Ir2NiSi2 (P3m1)

This crystal was built from Pt2NiSi2 (P3m1; itself made from Pt2Si3 by substitution) by replacing Pt by Ir.

Method
Structure relaxed by r2SCAN in the program VASP. Relaxed separately: the machine-learned potential PET-OMat-S and GAM (VASP).

Computing times, on virtual CPUs of a shared Intel Xeon server
Method | k-points | One run
r2SCAN (VASP) | 9×9×3 | not given
r2SCAN (GPAW) | 9×9×3 | 3.1 min on 8 CPUs
GAM (VASP) | 9×9×3 | not given
LAK (VASP) | 9×9×3 | not given
PET-OMat-S | n/a | under 1 s on 1 CPU
PBEsol+DMFT (w2dynamics) | 10×10×4 | not given
One run is the wall time to compute the 10-atom cell from scratch, at fixed geometry with those k-points, plus any analysis of its bands, orbitals and charges, which differs between methods. DMFT's k-points and times are for primitive cells, which can have fewer atoms, and one run covers its bands and all the iterations of its loop.

A machine-learned potential finds that this structure, once disturbed, distorts and gains at least 135 meV per atom. The properties listed below are for a state with no moment on Ni. GAM is a nonseparable gradient functional of the Minnesota family, made for molecules, including those with transition metals. The density of states is a broadened average over interpolated bands, and can be 20% or more from the value at the Fermi level itself.

Structure
The crystal is trigonal (P3m1). Its primitive cell in extended XYZ format, in Å:
10
Lattice="3.7379 0 0 -1.869 3.2371 0 0 0 12.3421" pbc="T T T"
Si 1.869 1.079 6.764
Si 0 0 0.781
Si 1.869 1.079 11.656
Si 0 2.158 9.146
Ni 0 0 5.467
Ni 0 2.158 3.241
Ir 1.869 1.079 4.357
Ir 0 0 10.667
Ir 0 0 7.923
Ir 1.869 1.079 1.708

Stability
At 0 K, PET-OMat-S finds it unstable, with imaginary vibration in a supercell of 40 atoms (down to 71i cm⁻¹).

Properties
Method | Formation energy (eV/atom) | Volume per atom (Å³) | Bulk modulus (GPa) | Density of states at E_F (states/eV per atom)
r2SCAN | −0.246 | 14.93 | n/a | 0.67
PET-OMat-S | −0.227 | 15.22 | 181 | n/a
GAM | −0.116 | 14.86 | n/a | 0.75

It has no band gap in r2SCAN, and the states at the Fermi level are mainly Ni d and Ir d. Dynamical mean-field theory (PBEsol+DMFT in w2dynamics; U = 8.5 eV and J = 0.93 eV on Ni d) describes the paramagnet at 600 K. Such results depend on U and J. The paramagnet is a Fermi liquid. It has a mass enhancement of 1.3 and no large unscreened d moment.